Relaxed structures: Cr4Mg

In Cr4Mg, a fraction x of the Mg atoms was replaced by Ga. Every composition used one cell of 10 atoms with 2 of these sites, and the atoms and the lattice relaxed.

Cr4Mg (P-1), relaxed in r2SCAN:
{"group": "P-1", "cell": {"a": 2.847, "b": 4.888, "c": 4.89, "alpha": 85.23, "beta": 73.2, "gamma": 73.23}, "sites": [["Cr", "2i", 0.1797, 0.4386, 0.2049], ["Cr", "2i", 0.3825, 0.7951, 0.4385], ["Mg", "1a", 0, 0, 0]]}

Cr4Mg (P-1), relaxed in PBEsol:
{"group": "P-1", "cell": {"a": 2.829, "b": 4.865, "c": 4.868, "alpha": 85.17, "beta": 73.11, "gamma": 73.2}, "sites": [["Cr", "2i", 0.179, 0.2054, 0.438], ["Cr", "2i", 0.384, 0.4381, 0.7946], ["Mg", "1a", 0, 0, 0]]}

Cr8MgGa (P-1), relaxed in PBEsol:
{"group": "P-1", "cell": {"a": 4.789, "b": 4.79, "c": 5.695, "alpha": 72.73, "beta": 72.65, "gamma": 84.96}, "sites": [["Cr", "2i", 0.2026, 0.4317, 0.0895], ["Cr", "2i", 0.2035, 0.4259, 0.5949], ["Cr", "2i", 0.4263, 0.7952, 0.6959], ["Cr", "2i", 0.4316, 0.7983, 0.1909], ["Ga", "1a", 0, 0, 0], ["Mg", "1b", 0, 0, 0.5]]}

Cr8MgGa (P-1), relaxed in HSE06:
{"group": "P-1", "cell": {"a": 4.781, "b": 4.783, "c": 5.724, "alpha": 72.73, "beta": 72.55, "gamma": 84.9}, "sites": [["Cr", "2i", 0.2029, 0.4352, 0.0884], ["Cr", "2i", 0.2033, 0.4272, 0.5953], ["Cr", "2i", 0.4275, 0.7942, 0.6956], ["Cr", "2i", 0.436, 0.799, 0.1893], ["Ga", "1a", 0, 0, 0], ["Mg", "1b", 0, 0, 0.5]]}
